Relaxed structures: MgCdZnTe3

Films of MgCdZnTe3 with (11-20) faces were cut to different thicknesses. Each has the bulk's composition, and bare surfaces. Indices refer to the conventional cell of the ordered crystal (P3m1). The in-plane lattice was held at the bulk's, and all atoms relaxed.

MgCdZnTe3 (P3m1), relaxed in PBE (Quantum ESPRESSO):
{"group": "P3m1", "cell": {"a": 4.552, "c": 11.179}, "sites": [["Cd", "1a", 0, 0, 0.4978], ["Mg", "1b", "1/3", "2/3", 0.8391], ["Te", "1a", 0, 0, 0.7535], ["Te", "1b", "1/3", "2/3", 0.0917], ["Te", "1c", "2/3", "1/3", 0.4037], ["Zn", "1c", "2/3", "1/3", 0.1642]]}

The (11-20) surface of MgCdZnTe3 (P3m1), 4.5 Å film, relaxed in PBE (Quantum ESPRESSO):
12
Lattice="11.1795 0 0 0 7.884 0 0 0 15.2747" pbc="T T F"
Te 2.928 3.728 6.218
Te 6.78 6.428 6.174
Te 10.292 1.061 6.418
Cd 5.51 4.165 7.27
Zn 9.147 6.716 7.273
Mg 1.676 1.554 7.385
Mg 1.676 5.496 7.889
Cd 5.51 0.223 8.005
Zn 9.147 2.774 8.002
Te 10.292 5.003 8.856
Te 6.78 2.486 9.101
Te 2.928 7.67 9.056

The (11-20) surface of MgCdZnTe3 (P3m1), 6.8 Å film, relaxed in PBE (Quantum ESPRESSO):
18
Lattice="11.1795 0 0 0 7.884 0 0 0 17.5493" pbc="T T F"
Te 6.685 6.599 6.237
Te 2.731 3.947 6.292
Te 10.16 1.255 6.452
Mg 1.69 1.488 6.947
Cd 5.457 4.169 6.909
Zn 9.161 6.781 7.069
Zn 9.468 2.412 8.775
Te 6.75 2.492 8.775
Mg 1.954 5.041 8.775
Te 10.269 5.071 8.775
Cd 5.854 7.643 8.775
Te 2.936 7.702 8.775
Zn 9.161 6.781 10.481
Mg 1.69 1.488 10.602
Cd 5.457 4.169 10.641
Te 10.16 1.255 11.098
Te 2.731 3.947 11.257
Te 6.685 6.599 11.312

The (11-20) surface of MgCdZnTe3 (P3m1), 9.1 Å film, relaxed in PBE (Quantum ESPRESSO):
24
Lattice="11.1795 0 0 0 7.884 0 0 0 19.824" pbc="T T F"
Te 2.754 3.931 6.208
Te 6.712 6.572 6.151
Te 10.141 1.261 6.469
Cd 5.435 4.22 6.999
Mg 1.628 1.586 7.124
Zn 9.122 6.809 7.166
Cd 5.745 7.749 8.539
Mg 1.91 5.126 8.573
Zn 9.397 2.51 8.689
Te 6.708 2.541 8.86
Te 10.247 5.127 8.863
Te 2.869 7.756 8.889
Te 2.869 3.814 10.935
Te 10.247 1.185 10.961
Te 6.708 6.483 10.964
Zn 9.397 6.452 11.135
Mg 1.91 1.184 11.251
Cd 5.745 3.807 11.285
Zn 9.122 2.867 12.658
Mg 1.628 5.528 12.7
Cd 5.435 0.278 12.825
Te 10.141 5.203 13.355
Te 2.754 7.873 13.616
Te 6.712 2.63 13.673
